Relaxed structures: Tl6SiGeF14

Biaxial strain was applied to Tl6SiGeF14 in the (100) plane. Positive strain is tensile. Indices refer to the conventional cell of the ordered crystal (Cmmm). On the tetragonal axes of the simpler crystal in which Si and Ge aren't told apart, (100) is of the type {110}. The atoms and the rest of the lattice relaxed, so that the only stress is the imposed one.

Tl6SiGeF14 (Cmmm), -1.2% biaxial strain in the (100) plane, relaxed in r2SCAN (VASP):
{"group": "Cmmm", "cell": {"a": 11.039, "b": 11.285, "c": 5.835}, "sites": [["F", "4f", 0.25, 0.25, 0.5], ["F", "4g", 0.1536, 0, 0], ["F", "4i", 0, 0.3393, 0], ["F", "8n", 0, 0.1065, 0.2064], ["F", "8o", 0.1145, 0.5, 0.2206], ["Ge", "2b", 0, 0.5, 0], ["Si", "2a", 0, 0, 0], ["Tl", "4e", 0.25, 0.25, 0], ["Tl", "4h", 0.1922, 0, 0.5], ["Tl", "4j", 0, 0.3, 0.5]]}

Tl6SiGeF14 (Cmmm), -1.2% biaxial strain in the (100) plane, relaxed in PBEsol (GPAW):
{"group": "Cmmm", "cell": {"a": 11.054, "b": 11.32, "c": 5.789}, "sites": [["F", "4f", 0.25, 0.25, 0.5], ["F", "4g", 0.1548, 0, 0], ["F", "4i", 0, 0.3387, 0], ["F", "8n", 0, 0.107, 0.2101], ["F", "8o", 0.1149, 0.5, 0.2242], ["Ge", "2b", 0, 0.5, 0], ["Si", "2a", 0, 0, 0], ["Tl", "4e", 0.25, 0.25, 0], ["Tl", "4h", 0.1914, 0, 0.5], ["Tl", "4j", 0, 0.3011, 0.5]]}

Tl6SiGeF14 (Cmmm), +1.2% biaxial strain in the (100) plane, relaxed in r2SCAN (VASP):
{"group": "Cmmm", "cell": {"a": 11.04, "b": 11.308, "c": 5.977}, "sites": [["F", "4f", 0.25, 0.25, 0.5], ["F", "4g", 0.1633, 0.5, 0], ["F", "4i", 0, 0.1507, 0], ["F", "8n", 0, 0.3872, 0.2159], ["F", "8o", 0.1081, 0, 0.2026], ["Ge", "2b", 0, 0.5, 0], ["Si", "2a", 0, 0, 0], ["Tl", "4e", 0.25, 0.25, 0], ["Tl", "4h", 0.1996, 0.5, 0.5], ["Tl", "4j", 0, 0.1944, 0.5]]}

Tl6SiGeF14 (Cmmm), +1.2% biaxial strain in the (100) plane, relaxed in PBEsol (GPAW):
{"group": "Cmmm", "cell": {"a": 11.064, "b": 11.323, "c": 5.93}, "sites": [["F", "4f", 0.25, 0.25, 0.5], ["F", "4g", 0.1641, 0.5, 0], ["F", "4i", 0, 0.1518, 0], ["F", "8n", 0, 0.3869, 0.2193], ["F", "8o", 0.1087, 0, 0.2062], ["Ge", "2b", 0, 0.5, 0], ["Si", "2a", 0, 0, 0], ["Tl", "4e", 0.25, 0.25, 0], ["Tl", "4h", 0.1983, 0.5, 0.5], ["Tl", "4j", 0, 0.1938, 0.5]]}

Tl6SiGeF14 (Cmmm), +2.4% biaxial strain in the (100) plane, relaxed in r2SCAN (VASP):
{"group": "Cmmm", "cell": {"a": 10.928, "b": 11.442, "c": 6.048}, "sites": [["F", "4f", 0.25, 0.25, 0.5], ["F", "4g", 0.1645, 0.5, 0], ["F", "4i", 0, 0.1492, 0], ["F", "8n", 0, 0.3882, 0.2137], ["F", "8o", 0.109, 0, 0.2007], ["Ge", "2b", 0, 0.5, 0], ["Si", "2a", 0, 0, 0], ["Tl", "4e", 0.25, 0.25, 0], ["Tl", "4h", 0.1994, 0.5, 0.5], ["Tl", "4j", 0, 0.1954, 0.5]]}

Tl6SiGeF14 (Cmmm), +2.4% biaxial strain in the (100) plane, relaxed in PBEsol (GPAW):
{"group": "Cmmm", "cell": {"a": 10.95, "b": 11.457, "c": 6.0}, "sites": [["F", "4f", 0.25, 0.25, 0.5], ["F", "4g", 0.1653, 0.5, 0], ["F", "4i", 0, 0.1504, 0], ["F", "8n", 0, 0.3879, 0.2171], ["F", "8o", 0.1095, 0, 0.2042], ["Ge", "2b", 0, 0.5, 0], ["Si", "2a", 0, 0, 0], ["Tl", "4e", 0.25, 0.25, 0], ["Tl", "4h", 0.1982, 0.5, 0.5], ["Tl", "4j", 0, 0.1951, 0.5]]}

Tl6SiGeF14 (Cmmm), +2.4% biaxial strain in the (100) plane, other dimensions held, relaxed in r2SCAN (VASP):
{"group": "Cmmm", "cell": {"a": 11.158, "b": 11.442, "c": 6.048}, "sites": [["F", "4f", 0.25, 0.25, 0.5], ["F", "4g", 0.1618, 0.5, 0], ["F", "4i", 0, 0.1491, 0], ["F", "8n", 0, 0.3885, 0.214], ["F", "8o", 0.1072, 0, 0.2006], ["Ge", "2b", 0, 0.5, 0], ["Si", "2a", 0, 0, 0], ["Tl", "4e", 0.25, 0.25, 0], ["Tl", "4h", 0.201, 0.5, 0.5], ["Tl", "4j", 0, 0.1962, 0.5]]}

Tl6SiGeF14 (Cmmm), +2.4% biaxial strain in the (100) plane, other dimensions held, relaxed in PBEsol (GPAW):
{"group": "Cmmm", "cell": {"a": 11.188, "b": 11.457, "c": 6.0}, "sites": [["F", "4f", 0.25, 0.25, 0.5], ["F", "4g", 0.1625, 0.5, 0], ["F", "4i", 0, 0.1503, 0], ["F", "8n", 0, 0.3882, 0.2174], ["F", "8o", 0.1077, 0, 0.2041], ["Ge", "2b", 0, 0.5, 0], ["Si", "2a", 0, 0, 0], ["Tl", "4e", 0.25, 0.25, 0], ["Tl", "4h", 0.1999, 0.5, 0.5], ["Tl", "4j", 0, 0.1956, 0.5]]}
